Relaxed structures: Hf3Zr3CN5

In Hf3Zr3CN5, every Zr atom was replaced by Ti, Nb or Mo. Each began in the structure of Hf3Zr3CN5, and the atoms and the lattice relaxed within its symmetry.

Hf3Zr3CN5 (P2/m), relaxed in r2SCAN+rVV10 (VASP):
{"group": "P2/m", "cell": {"a": 5.61, "b": 3.224, "c": 7.887, "beta": 90.31}, "sites": [["C", "1h", 0.5, 0.5, 0.5], ["Hf", "1e", 0.5, 0.5, 0], ["Hf", "2m", 0.3337, 0, 0.664], ["N", "1c", 0, 0, 0.5], ["N", "2m", 0.344, 0, 0.1618], ["N", "2n", 0.1773, 0.5, 0.8338], ["Zr", "1a", 0, 0, 0], ["Zr", "2n", 0.1673, 0.5, 0.3318]]}

Hf3Zr3CN5 (P2/m), relaxed in PBE (SIESTA):
{"group": "P2/m", "cell": {"a": 5.645, "b": 3.249, "c": 7.947, "beta": 90.21}, "sites": [["C", "1h", 0.5, 0.5, 0.5], ["Hf", "1e", 0.5, 0.5, 0], ["Hf", "2m", 0.3341, 0, 0.6638], ["N", "1c", 0, 0, 0.5], ["N", "2m", 0.3415, 0, 0.1624], ["N", "2n", 0.1746, 0.5, 0.8344], ["Zr", "1a", 0, 0, 0], ["Zr", "2n", 0.168, 0.5, 0.3325]]}

Hf3Ti3CN5 (P2/m), relaxed in PBE (SIESTA):
{"group": "P2/m", "cell": {"a": 5.424, "b": 3.152, "c": 7.692, "beta": 90.17}, "sites": [["C", "1h", 0.5, 0.5, 0.5], ["Hf", "1e", 0.5, 0.5, 0], ["Hf", "2m", 0.3254, 0, 0.6641], ["N", "1c", 0, 0, 0.5], ["N", "2m", 0.3262, 0, 0.1664], ["N", "2n", 0.1555, 0.5, 0.8382], ["Ti", "1a", 0, 0, 0], ["Ti", "2n", 0.1722, 0.5, 0.3313]]}

Hf3Nb3CN5 (P2/m), unstable to distortion according to a learned potential, relaxed in PBE (SIESTA):
{"group": "P2/m", "cell": {"a": 5.552, "b": 3.184, "c": 7.796, "beta": 90.98}, "sites": [["C", "1h", 0.5, 0.5, 0.5], ["Hf", "1e", 0.5, 0.5, 0], ["Hf", "2m", 0.3256, 0, 0.6604], ["N", "1c", 0, 0, 0.5], ["N", "2m", 0.3435, 0, 0.162], ["N", "2n", 0.171, 0.5, 0.8333], ["Nb", "1a", 0, 0, 0], ["Nb", "2n", 0.1765, 0.5, 0.3237]]}

Hf3Mo3CN5 (P2/m), unstable to distortion according to a learned potential, relaxed in r2SCAN+rVV10 (VASP):
{"group": "P2/m", "cell": {"a": 5.426, "b": 3.138, "c": 7.707, "beta": 91.35}, "sites": [["C", "1h", 0.5, 0.5, 0.5], ["Hf", "1e", 0.5, 0.5, 0], ["Hf", "2m", 0.3162, 0, 0.6592], ["Mo", "1a", 0, 0, 0], ["Mo", "2n", 0.1969, 0.5, 0.3197], ["N", "1c", 0, 0, 0.5], ["N", "2m", 0.3468, 0, 0.1601], ["N", "2n", 0.1672, 0.5, 0.8306]]}

Hf3Mo3CN5 (P2/m), unstable to distortion according to a learned potential, relaxed in PBE (SIESTA):
{"group": "P2/m", "cell": {"a": 5.467, "b": 3.161, "c": 7.777, "beta": 91.32}, "sites": [["C", "1h", 0.5, 0.5, 0.5], ["Hf", "1e", 0.5, 0.5, 0], ["Hf", "2m", 0.3162, 0, 0.6584], ["Mo", "1a", 0, 0, 0], ["Mo", "2n", 0.1976, 0.5, 0.319], ["N", "1c", 0, 0, 0.5], ["N", "2m", 0.3437, 0, 0.1609], ["N", "2n", 0.164, 0.5, 0.8318]]}

Hf3Mo3CN5 (P2/m), held on the lattice of Hf3Zr3CN5, relaxed in PBEsol (Quantum ESPRESSO):
{"group": "P2/m", "cell": {"a": 5.581, "b": 3.213, "c": 7.857, "beta": 90.19}, "sites": [["C", "1h", 0.5, 0.5, 0.5], ["Hf", "1e", 0.5, 0.5, 0], ["Hf", "2m", 0.3073, 0, 0.66], ["Mo", "1a", 0, 0, 0], ["Mo", "2n", 0.2086, 0.5, 0.3213], ["N", "1c", 0, 0, 0.5], ["N", "2m", 0.3439, 0, 0.1622], ["N", "2n", 0.1634, 0.5, 0.8324]]}

Hf3Mo3CN5 (P2/m), held on the lattice of Hf3Zr3CN5, relaxed in PBE (SIESTA):
{"group": "P2/m", "cell": {"a": 5.646, "b": 3.249, "c": 7.946, "beta": 90.23}, "sites": [["C", "1h", 0.5, 0.5, 0.5], ["Hf", "1e", 0.5, 0.5, 0], ["Hf", "2m", 0.3051, 0, 0.6598], ["Mo", "1a", 0, 0, 0], ["Mo", "2n", 0.213, 0.5, 0.3225], ["N", "1c", 0, 0, 0.5], ["N", "2m", 0.3455, 0, 0.162], ["N", "2n", 0.1657, 0.5, 0.8317]]}
